Computed properties of SrLa2In (Fm-3m)

This crystal was built from Ca3Mg (Fm-3m) by replacing Mg by In, then replacing Ca by Sr, then replacing 66.7% of the Sr by La in an ordered pattern.

Method
Structure relaxed by PBE in the program Quantum ESPRESSO. Relaxed separately: the machine-learned potential PET-MAD-S 1.6.

Computing times, on virtual CPUs of a shared server
Method | k-points | One run
PBE (Quantum ESPRESSO) | 8×8×8 | 3.6 min on 2 CPUs
PET-MAD-S 1.6 | n/a | under 1 s on 1 CPU
One run is the wall time to compute the 4-atom cell from scratch, at fixed geometry with those k-points, plus any analysis of its bands, orbitals and charges, which differs between methods.

A machine-learned potential finds that this structure, once disturbed, distorts and gains at least 42 meV per atom. The density of states is a broadened average over interpolated bands, and can be 20% or more from the value at the Fermi level itself.

Structure
{"space_group": "Fm-3m (No. 225)", "abc_angstrom": [8.244, 8.244, 8.244], "angles": [90, 90, 90], "sites": [["In", "4a", 0, 0, 0], ["Sr", "4b", 0, 0, 0.5], ["La", "8c", 0.25, 0.25, 0.25]]}

Properties
Method | Formation energy (eV/atom) | Volume per atom (Å³) | Density of states within 0.4 eV of E_F (states/eV per atom)
PBE | −0.122 | 35.02 | 1.12
PET-MAD-S 1.6 | −0.203 | 33.30 | n/a

It has no band gap in PBE, and the states at the Fermi level are mainly La d.

Stability
At 0 K, PBE finds almost no stiffness against one strain.